CaLa2Pd2 (P4/mbm)

The starting structure is a calculated one from the Alexandria database (agm002967030).

How was it computed?
The geometry is from r2SCAN (our DFT code, 500 eV cutoff) under symmetry constraints. Single-point runs followed with the hybrid HSE06 (our DFT code). Values from PBEsol (our DFT code) and the machine-learned potential PET-OMAD-S follow a separate relaxation.

Computing times, on virtual CPUs of a shared AMD EPYC server
Method | k-points | One run
r2SCAN (our DFT code) | 4×4×7 | 57 s on 1 CPU
r2SCAN (VASP) | 4×4×7 | not given
PBEsol (our DFT code) | 4×4×7 | 25 s on 1 CPU
r2SCAN+SOC (our DFT code) | 4×4×7 | 67 s on 2 CPUs
HSE06 (our DFT code) | 4×4×7 | 53 s on 6 CPUs
HISS (our DFT code) | 4×4×7 | 58 s on 6 CPUs
PET-OMAD-S | n/a | under 1 s on 1 CPU
One run is the wall time to compute the 10-atom cell from scratch, at fixed geometry with those k-points, plus any analysis of its bands, orbitals and charges, which differs between methods.

HSE06 tends to make a metal's bands too wide and its moments too large, so a GGA is often nearer to measurement. The density of states is a broadened average over interpolated bands, and can be 20% or more from the value at the Fermi level itself.

Where are the atoms?
The crystal is tetragonal (P4/mbm). Its primitive cell in extended XYZ format, in Å:
10
Lattice="8.0715 0 0 0 8.0715 0 0 0 4.1591" pbc="T T T"
Ca 0 0 0
Ca 4.036 4.036 0
Pd 2.976 7.012 0
Pd 5.095 1.06 0
Pd 1.06 2.976 0
Pd 7.012 5.095 0
La 1.316 5.352 2.08
La 6.755 2.72 2.08
La 2.72 1.316 2.08
La 5.352 6.755 2.08

What does the calculation predict?
Formation energy (eV/atom): r2SCAN gives −0.677, PBEsol gives −0.623, PET-OMAD-S gives −0.665
Volume per atom (Å³): r2SCAN gives 27.10, PBEsol gives 25.88, PET-OMAD-S gives 26.18
Bulk modulus (GPa): PBEsol gives 60, PET-OMAD-S gives 56
Density of states at E_F (states/eV per atom): r2SCAN gives 0.83, HSE06 gives 0.72, PBEsol gives 0.85
Shear modulus (GPa): PBEsol gives 15, PET-OMAD-S gives 17
Debye temperature from elasticity (K): PBEsol gives 168, PET-OMAD-S gives 179

It has no band gap in r2SCAN. It has none in HSE06 or HISS either.

What is known of its stability?
At 0 K, PBEsol finds no imaginary vibration at the zone centre.